Relaxed structures: Sc2Ru3In

One point defect at a time was put into Sc2Ru3In: Sc vacancy; In-on-Sc antisite. The perfect cell has 24 atoms. Its lattice was held, and the atoms relaxed.

Sc2Ru3In (Cmmm), relaxed in PBEsol:
{"group": "Cmmm", "cell": {"a": 4.413, "b": 13.401, "c": 3.239}, "sites": [["In", "2a", 0, 0, 0], ["Ru", "2c", 0, 0.5, 0.5], ["Ru", "4j", 0, 0.1688, 0.5], ["Sc", "4i", 0, 0.3358, 0]]}

A neutral Sc vacancy in Sc2Ru3In (Cmmm), 24-atom cell, relaxed in r2SCAN:
23
Lattice="2.2219 -6.7596 3.2583 2.2219 6.7596 3.2583 -4.4438 0 6.5166" pbc="T T T"
In 2.178 -6.669 3.238
Sc 2.159 2.149 3.202
In 0 -0.078 3.258
Sc 2.316 -2.204 3.407
Ru 2.237 -4.48 4.899
Ru -2.218 -0.154 4.947
Ru 2.213 0.048 4.891
Ru -0.016 2.279 4.876
Ru -1.232 -2.304 5.733
Sc -0.094 4.555 6.368
Sc 2.222 -2.186 6.517
In 0.043 0.09 6.537
Sc -2.222 2.2 6.517
Sc 2.222 2.269 6.517
Sc 0.063 -4.611 6.573
Ru -3.212 -2.304 7.3
Ru -2.226 -4.406 8.115
Ru -0.125 -2.258 8.081
Ru -2.225 -0.154 8.086
Ru 2.23 0.048 8.142
Ru 0.004 2.354 8.176
Ru -2.097 4.501 8.21
In 0 0.015 9.775

A neutral Sc vacancy in Sc2Ru3In (Cmmm), 24-atom cell, relaxed in PBEsol:
23
Lattice="2.2065 -6.7004 3.2387 2.2065 6.7004 3.2387 -4.413 0 6.4774" pbc="T T T"
In 2.163 -6.617 3.231
In 0 -0.104 3.239
Sc 2.143 2.129 3.187
Sc 2.29 -2.182 3.393
Ru -0.02 2.261 4.841
Ru 2.226 -4.439 4.875
Ru -2.212 -0.138 4.917
Ru 2.205 0.057 4.866
Ru -1.214 -2.289 5.691
Sc -0.084 4.518 6.323
Sc 0.063 -4.571 6.529
Sc 2.207 -2.164 6.477
In 0.043 0.083 6.486
Sc -2.206 2.183 6.477
Sc 2.207 2.279 6.477
Ru -3.199 -2.289 7.264
Ru -0.133 -2.247 8.035
Ru -2.201 -0.138 8.038
Ru -2.204 -4.375 8.066
Ru 2.208 0.057 8.089
Ru -0.003 2.326 8.128
Ru -2.073 4.453 8.158
In 0 0.009 9.716

A neutral In-on-Sc antisite in Sc2Ru3In (Cmmm), 24-atom cell, relaxed in r2SCAN:
24
Lattice="2.2219 -6.7596 3.2583 2.2219 6.7596 3.2583 -4.4438 0 6.5166" pbc="T T T"
In 0 0.011 3.258
Sc 2.224 2.231 3.26
Ru 2.226 -4.466 4.887
Ru 0.019 -2.26 4.89
Ru -2.229 -0.011 4.943
Ru 2.228 -0.01 4.863
Ru -0.004 2.293 4.888
Ru 2.203 4.499 4.885
Sc -0.002 -4.528 6.514
In -2.222 -2.309 6.517
Sc 2.222 -2.216 6.517
In 0.027 0.016 6.503
In 4.417 0.016 6.53
Sc -2.222 2.236 6.517
Sc 2.222 2.219 6.517
Sc 0.005 4.546 6.562
Ru 0.02 -2.264 8.14
Ru -2.215 -0.011 8.09
Ru -0.004 2.247 8.122
Ru -2.218 -4.513 8.17
Ru 2.216 -0.01 8.17
Ru -2.242 4.496 8.151
Sc -2.227 -2.213 9.729
In 0 0 9.775

A neutral In-on-Sc antisite in Sc2Ru3In (Cmmm), 24-atom cell, relaxed in PBEsol:
24
Lattice="2.2065 -6.7004 3.2387 2.2065 6.7004 3.2387 -4.413 0 6.4774" pbc="T T T"
In 0 0.013 3.239
Ru 2.213 -0.01 4.833
Ru 2.21 -4.419 4.856
Ru 0.024 -2.249 4.856
Ru -2.214 -0.005 4.912
Ru -0.003 2.281 4.86
Ru 2.182 4.452 4.86
Sc -0.004 -4.489 6.474
In -2.206 -2.287 6.477
Sc 2.207 -2.196 6.477
In 0.028 0.013 6.463
In 4.385 0.013 6.492
Sc -2.206 2.216 6.477
Sc 2.207 2.196 6.477
Sc 0.005 4.508 6.526
Ru -2.199 -0.005 8.042
Ru -2.203 -4.47 8.125
Ru 0.026 -2.251 8.093
Ru 2.2 -0.01 8.121
Ru -0.004 2.23 8.068
Ru -2.233 4.449 8.101
Sc -2.211 -2.192 9.668
In 0 0 9.716
Sc -2.202 2.212 9.719
